Relaxed structures: Ga5AlN3As3

In Ga5AlN3As3, one Ga atom in 15 (site 5 of 5) was replaced by Si, Zn or Sn. All runs used one cell of 36 atoms, in which the atoms and the lattice relaxed.

Ga5AlN3As3 (P3m1), relaxed in r2SCAN (VASP):
{"group": "P3m1", "cell": {"a": 3.582, "c": 17.785}, "sites": [["Al", "1c", "2/3", "1/3", 0.9972], ["As", "1b", "1/3", "2/3", 0.2693], ["As", "1c", "2/3", "1/3", 0.464], ["As", "1c", "2/3", "1/3", 0.8016], ["Ga", "1b", "1/3", "2/3", 0.1308], ["Ga", "1b", "1/3", "2/3", 0.5246], ["Ga", "1b", "1/3", "2/3", 0.8612], ["Ga", "1c", "2/3", "1/3", 0.3286], ["Ga", "1c", "2/3", "1/3", 0.6636], ["N", "1b", "1/3", "2/3", 0.6345], ["N", "1b", "1/3", "2/3", 0.9721], ["N", "1c", "2/3", "1/3", 0.1025]]}

Ga5AlN3As3 (P3m1), relaxed in PBEsol (VASP):
{"group": "P3m1", "cell": {"a": 3.567, "c": 17.85}, "sites": [["Al", "1c", "2/3", "1/3", 0.0029], ["As", "1b", "1/3", "2/3", 0.7316], ["As", "1c", "2/3", "1/3", 0.1989], ["As", "1c", "2/3", "1/3", 0.5362], ["Ga", "1b", "1/3", "2/3", 0.1375], ["Ga", "1b", "1/3", "2/3", 0.4743], ["Ga", "1b", "1/3", "2/3", 0.8701], ["Ga", "1c", "2/3", "1/3", 0.3373], ["Ga", "1c", "2/3", "1/3", 0.671], ["N", "1b", "1/3", "2/3", 0.0275], ["N", "1b", "1/3", "2/3", 0.3652], ["N", "1c", "2/3", "1/3", 0.8974]]}

Ga5AlN3As3 (P3m1), relaxed in SOGGA11 (VASP):
{"group": "P3m1", "cell": {"a": 3.559, "c": 17.965}, "sites": [["Al", "1c", "2/3", "1/3", 0.002], ["As", "1b", "1/3", "2/3", 0.7343], ["As", "1c", "2/3", "1/3", 0.1986], ["As", "1c", "2/3", "1/3", 0.537], ["Ga", "1b", "1/3", "2/3", 0.1348], ["Ga", "1b", "1/3", "2/3", 0.4733], ["Ga", "1b", "1/3", "2/3", 0.8729], ["Ga", "1c", "2/3", "1/3", 0.338], ["Ga", "1c", "2/3", "1/3", 0.6714], ["N", "1b", "1/3", "2/3", 0.0252], ["N", "1b", "1/3", "2/3", 0.3645], ["N", "1c", "2/3", "1/3", 0.8979]]}

Si substituting for Ga (site 5 of 5) in Ga5AlN3As3 (P3m1), 1 in 15, relaxed in r2SCAN (VASP):
{"group": "P31m", "cell": {"a": 6.219, "c": 17.774}, "sites": [["Al", "3c", 0, 0.6572, 0.9975], ["As", "1a", 0, 0, 0.2708], ["As", "2b", "1/3", "2/3", 0.2698], ["As", "3c", 0, 0.6655, 0.4646], ["As", "3c", 0, 0.6768, 0.8033], ["Ga", "1a", 0, 0, 0.1331], ["Ga", "1a", 0, 0, 0.5231], ["Ga", "2b", "1/3", "2/3", 0.1319], ["Ga", "2b", "1/3", "2/3", 0.5247], ["Ga", "2b", "1/3", "2/3", 0.8623], ["Ga", "3c", 0, 0.6658, 0.3286], ["Ga", "3c", 0, 0.6691, 0.6602], ["N", "1a", 0, 0, 0.6341], ["N", "1a", 0, 0, 0.9627], ["N", "2b", "1/3", "2/3", 0.6358], ["N", "2b", "1/3", "2/3", 0.9726], ["N", "3c", 0, 0.6702, 0.1019], ["Si", "1a", 0, 0, 0.8635]]}

Si substituting for Ga (site 5 of 5) in Ga5AlN3As3 (P3m1), 1 in 15, relaxed in PBEsol (VASP):
{"group": "P31m", "cell": {"a": 6.194, "c": 17.813}, "sites": [["Al", "3c", 0, 0.6588, 0.9968], ["As", "1a", 0, 0, 0.27], ["As", "2b", "1/3", "2/3", 0.2685], ["As", "3c", 0, 0.6653, 0.4643], ["As", "3c", 0, 0.676, 0.803], ["Ga", "1a", 0, 0, 0.132], ["Ga", "1a", 0, 0, 0.5246], ["Ga", "2b", "1/3", "2/3", 0.1303], ["Ga", "2b", "1/3", "2/3", 0.5263], ["Ga", "2b", "1/3", "2/3", 0.8633], ["Ga", "3c", 0, 0.6653, 0.3291], ["Ga", "3c", 0, 0.6689, 0.6603], ["N", "1a", 0, 0, 0.6347], ["N", "1a", 0, 0, 0.9634], ["N", "2b", "1/3", "2/3", 0.6364], ["N", "2b", "1/3", "2/3", 0.973], ["N", "3c", 0, 0.6705, 0.1018], ["Si", "1a", 0, 0, 0.8639]]}

Si substituting for Ga (site 5 of 5) in Ga5AlN3As3 (P3m1), 1 in 15, relaxed in SOGGA11 (VASP):
{"group": "P31m", "cell": {"a": 6.173, "c": 17.914}, "sites": [["Al", "3c", 0, 0.6603, 0.9967], ["As", "1a", 0, 0, 0.2669], ["As", "2b", "1/3", "2/3", 0.265], ["As", "3c", 0, 0.6631, 0.464], ["As", "3c", 0, 0.6776, 0.8035], ["Ga", "1a", 0, 0, 0.1287], ["Ga", "1a", 0, 0, 0.5255], ["Ga", "2b", "1/3", "2/3", 0.1268], ["Ga", "2b", "1/3", "2/3", 0.5297], ["Ga", "2b", "1/3", "2/3", 0.8652], ["Ga", "3c", 0, 0.6649, 0.3285], ["Ga", "3c", 0, 0.6698, 0.6613], ["N", "1a", 0, 0, 0.6355], ["N", "1a", 0, 0, 0.9639], ["N", "2b", "1/3", "2/3", 0.6392], ["N", "2b", "1/3", "2/3", 0.9746], ["N", "3c", 0, 0.671, 0.1005], ["Si", "1a", 0, 0, 0.8652]]}

Zn substituting for Ga (site 5 of 5) in Ga5AlN3As3 (P3m1), 1 in 15, relaxed in r2SCAN (VASP):
{"group": "P31m", "cell": {"a": 6.159, "c": 17.871}, "sites": [["Al", "3c", 0, 0.3336, 0.0024], ["As", "1a", 0, 0, 0.7345], ["As", "2b", "1/3", "2/3", 0.7306], ["As", "3c", 0, 0.3229, 0.1993], ["As", "3c", 0, 0.3326, 0.5369], ["Ga", "1a", 0, 0, 0.475], ["Ga", "1a", 0, 0, 0.8751], ["Ga", "2b", "1/3", "2/3", 0.1399], ["Ga", "2b", "1/3", "2/3", 0.4754], ["Ga", "2b", "1/3", "2/3", 0.8686], ["Ga", "3c", 0, 0.3298, 0.6714], ["Ga", "3c", 0, 0.3336, 0.3359], ["N", "1a", 0, 0, 0.0188], ["N", "1a", 0, 0, 0.3663], ["N", "2b", "1/3", "2/3", 0.0294], ["N", "2b", "1/3", "2/3", 0.3663], ["N", "3c", 0, 0.3394, 0.8973], ["Zn", "1a", 0, 0, 0.1299]]}

Sn substituting for Ga (site 5 of 5) in Ga5AlN3As3 (P3m1), 1 in 15, relaxed in r2SCAN (VASP):
{"group": "P31m", "cell": {"a": 6.256, "c": 17.94}, "sites": [["Al", "3c", 0, 0.3377, 0.9982], ["As", "1a", 0, 0, 0.7292], ["As", "2b", "1/3", "2/3", 0.7281], ["As", "3c", 0, 0.3324, 0.5365], ["As", "3c", 0, 0.3582, 0.2025], ["Ga", "1a", 0, 0, 0.4773], ["Ga", "1a", 0, 0, 0.866], ["Ga", "2b", "1/3", "2/3", 0.1351], ["Ga", "2b", "1/3", "2/3", 0.4786], ["Ga", "2b", "1/3", "2/3", 0.8647], ["Ga", "3c", 0, 0.3323, 0.6713], ["Ga", "3c", 0, 0.3349, 0.3437], ["N", "1a", 0, 0, 0.0245], ["N", "1a", 0, 0, 0.367], ["N", "2b", "1/3", "2/3", 0.026], ["N", "2b", "1/3", "2/3", 0.3688], ["N", "3c", 0, 0.3345, 0.8946], ["Sn", "1a", 0, 0, 0.1434]]}

Sn substituting for Ga (site 5 of 5) in Ga5AlN3As3 (P3m1), 1 in 15, relaxed in PBEsol (VASP):
{"group": "P31m", "cell": {"a": 6.229, "c": 17.975}, "sites": [["Al", "3c", 0, 0.3364, 0.9989], ["As", "1a", 0, 0, 0.7304], ["As", "2b", "1/3", "2/3", 0.7293], ["As", "3c", 0, 0.332, 0.5368], ["As", "3c", 0, 0.361, 0.2026], ["Ga", "1a", 0, 0, 0.4755], ["Ga", "1a", 0, 0, 0.8674], ["Ga", "2b", "1/3", "2/3", 0.1337], ["Ga", "2b", "1/3", "2/3", 0.4773], ["Ga", "2b", "1/3", "2/3", 0.8663], ["Ga", "3c", 0, 0.3322, 0.671], ["Ga", "3c", 0, 0.335, 0.3434], ["N", "1a", 0, 0, 0.0241], ["N", "1a", 0, 0, 0.3662], ["N", "2b", "1/3", "2/3", 0.0252], ["N", "2b", "1/3", "2/3", 0.3683], ["N", "3c", 0, 0.3342, 0.8948], ["Sn", "1a", 0, 0, 0.1436]]}

Sn substituting for Ga (site 5 of 5) in Ga5AlN3As3 (P3m1), 1 in 15, relaxed in SOGGA11 (VASP):
{"group": "P31m", "cell": {"a": 6.207, "c": 18.093}, "sites": [["Al", "3c", 0, 0.6636, 0.0013], ["As", "1a", 0, 0, 0.2662], ["As", "2b", "1/3", "2/3", 0.2677], ["As", "3c", 0, 0.6383, 0.797], ["As", "3c", 0, 0.6693, 0.463], ["Ga", "1a", 0, 0, 0.1288], ["Ga", "1a", 0, 0, 0.528], ["Ga", "2b", "1/3", "2/3", 0.1302], ["Ga", "2b", "1/3", "2/3", 0.5248], ["Ga", "2b", "1/3", "2/3", 0.8679], ["Ga", "3c", 0, 0.6647, 0.657], ["Ga", "3c", 0, 0.6681, 0.3289], ["N", "1a", 0, 0, 0.6365], ["N", "1a", 0, 0, 0.9775], ["N", "2b", "1/3", "2/3", 0.6332], ["N", "2b", "1/3", "2/3", 0.9763], ["N", "3c", 0, 0.6654, 0.1042], ["Sn", "1a", 0, 0, 0.8584]]}
